Relaxed structures: ZrTi2VN4

In ZrTi2VN4, every V atom was replaced by Nb, Ru or Ta. Each began in the structure of ZrTi2VN4, and the atoms and the lattice relaxed within its symmetry.

ZrTi2VN4 (R3m), relaxed in PBEsol:
{"group": "R3m", "cell": {"a": 3.019, "c": 29.453}, "sites": [["N", "3a", 0, 0, 0.1184], ["N", "3a", 0, 0, 0.3747], ["N", "3a", 0, 0, 0.6274], ["N", "3a", 0, 0, 0.8793], ["Ti", "3a", 0, 0, 0.0017], ["Ti", "3a", 0, 0, 0.2527], ["V", "3a", 0, 0, 0.7471], ["Zr", "3a", 0, 0, 0.4988]]}

ZrTi2RuN4 (R3m), relaxed in PBEsol:
{"group": "R3m", "cell": {"a": 3.124, "c": 28.406}, "sites": [["N", "3a", 0, 0, 0.1233], ["N", "3a", 0, 0, 0.3726], ["N", "3a", 0, 0, 0.6264], ["N", "3a", 0, 0, 0.8828], ["Ru", "3a", 0, 0, 0.2475], ["Ti", "3a", 0, 0, 0.7464], ["Ti", "3a", 0, 0, 0.9981], ["Zr", "3a", 0, 0, 0.5029]]}

ZrTi2TaN4 (R3m), relaxed in PBEsol:
{"group": "R3m", "cell": {"a": 3.062, "c": 30.162}, "sites": [["N", "3a", 0, 0, 0.1218], ["N", "3a", 0, 0, 0.3714], ["N", "3a", 0, 0, 0.626], ["N", "3a", 0, 0, 0.8806], ["Ta", "3a", 0, 0, 0.7469], ["Ti", "3a", 0, 0, 0.2528], ["Ti", "3a", 0, 0, 0.9986], ["Zr", "3a", 0, 0, 0.5018]]}

ZrTi2NbN4 (R3m), held on the lattice of ZrTi2VN4, relaxed in r2SCAN:
{"group": "R3m", "cell": {"a": 3.043, "c": 29.636}, "sites": [["N", "3a", 0, 0, 0.1193], ["N", "3a", 0, 0, 0.3741], ["N", "3a", 0, 0, 0.63], ["N", "3a", 0, 0, 0.8768], ["Nb", "3a", 0, 0, 0.2532], ["Ti", "3a", 0, 0, 0.0011], ["Ti", "3a", 0, 0, 0.7473], ["Zr", "3a", 0, 0, 0.4981]]}

ZrTi2NbN4 (R3m), held on the lattice of ZrTi2VN4, relaxed in PBEsol:
{"group": "R3m", "cell": {"a": 3.019, "c": 29.453}, "sites": [["N", "3a", 0, 0, 0.123], ["N", "3a", 0, 0, 0.3701], ["N", "3a", 0, 0, 0.6259], ["N", "3a", 0, 0, 0.8808], ["Nb", "3a", 0, 0, 0.7468], ["Ti", "3a", 0, 0, 0.2528], ["Ti", "3a", 0, 0, 0.9987], ["Zr", "3a", 0, 0, 0.5019]]}
